Hexagonal Gd3BWO9 from first principles

The starting structure is Materials Project mp-561177.

Method
VASP relaxed the atoms and the lattice in PBE+U, with PBE PAW potentials (B, O, Gd, W_sv), a 520 eV cutoff, Gaussian smearing of 0.05 eV, U = 6.2 eV on W d, U = 6 eV on Gd f and 3×3×4 k-points along the computed cell's own vectors. The spins are collinear and spin–orbit coupling is left out, so no moment has an orbital part. An atom's moment is the part within a sphere round it, so the atoms' moments needn't add up to the cell's. In a test, a search of spin orders like the one below ended with antiparallel spins for three in four known antiferromagnets, and with parallel ones for seven in eight ferromagnets.

Computing times, on virtual CPUs of a shared server
Method | k-points | Work | Runs | Total CPU time
PBE+U (VASP) | 3×3×4 | 1 cell of 28 atoms, relaxed | 4 | 11 h
A total includes any relaxation, mostly from another method's geometry, and further runs for band edges, spin states, other properties or references, whose cells and meshes can differ.

The PBE+U formation energy is against the pure elements, each relaxed by the same method but with no U on W. It includes the fitted corrections of Wang et al. (2021) that the Materials Project uses: −0.687 eV for each O and −4.438 eV for each W. In a test on known compounds, such values lay typically 0.05 eV per atom from measured enthalpies, and over 0.18 in one case of ten. It doesn't show whether the crystal is stable against other compounds.

Results
Property | Method and value
Net spin moment of the 28-atom cell | PBE+U gives 42.00 μB
Formation energy | PBE+U gives −3.342 eV/atom
Volume | PBE+U gives 12.84 Å³ per atom

In PBE+U the state given has parallel spins, and a gap at the computed k-points. Its spins started with sizes of 7 μB on Gd and 0.6 μB on W. The crystal was first relaxed from a start with parallel spins, and two other patterns of signs were then tried at that geometry. The first state is the one given. The nearest other had antiparallel spins that cancel, and lay within 1 meV per atom of Gd of it, above or below. So small a difference leaves the true order open. The relaxation kept the symmetry of the atoms and their starting spins. Any distortions of under 0.02 Å were then averaged out.

Structure
The crystal is hexagonal (P63). Its 28-atom cell in fractional coordinates:
a, b, c = 8.7, 8.7, 5.486 Å; α, β, γ = 90°, 90°, 120°
B 0 0 0.8741
B 0 0 0.3741
O 0.1797 0.0585 0.8655
O 0.8203 0.9415 0.3655
O 0.3902 0.8684 0.4645
O 0.0585 0.8788 0.3655
O 0.9415 0.1212 0.8655
O 0.7934 0.5371 0.5337
O 0.4782 0.6098 0.4645
O 0.2563 0.7934 0.0337
O 0.4629 0.2563 0.5337
O 0.1212 0.1797 0.3655
O 0.2066 0.4629 0.0337
O 0.5371 0.7437 0.0337
O 0.8788 0.8203 0.8655
O 0.7437 0.2066 0.5337
O 0.1316 0.5218 0.4645
O 0.5218 0.3902 0.9645
O 0.6098 0.1316 0.9645
O 0.8684 0.4782 0.9645
Gd 0.077 0.7212 0.6978
Gd 0.3558 0.077 0.1978
Gd 0.6442 0.923 0.6978
Gd 0.923 0.2788 0.1978
Gd 0.2788 0.3558 0.6978
Gd 0.7212 0.6442 0.1978
W 0.3333 0.6667 0.2393
W 0.6667 0.3333 0.7393

Spin moments in μB, in the same order of atoms:
PBE+U: 0.00 0.00 −0.02 −0.02 −0.02 −0.02 −0.02 −0.01 −0.02 −0.01 −0.01 −0.02 −0.01 −0.01 −0.02 −0.01 −0.02 −0.02 −0.02 −0.02 6.84 6.84 6.84 6.84 6.84 6.84 0.00 0.00

Experiment
The measured lattice constant a is 8.5646 Å at 300 K (Ashtar et al., 2020), while PBE+U gives 8.700 Å. The measured lattice constant c is 5.4026 Å at 300 K (Ashtar et al., 2020), while PBE+U gives 5.486 Å. The measured ordered moment of Gd is 7 μB at 0 K (Song et al., 2025; it includes the orbital moment). The measured ordered moment in the basal plane of Gd is 6.85 μB at 0 K (Wang et al., 2025; it includes the orbital moment). The measured ordered moment along c of Gd is 6.78 μB at 0 K (Wang et al., 2025; it includes the orbital moment).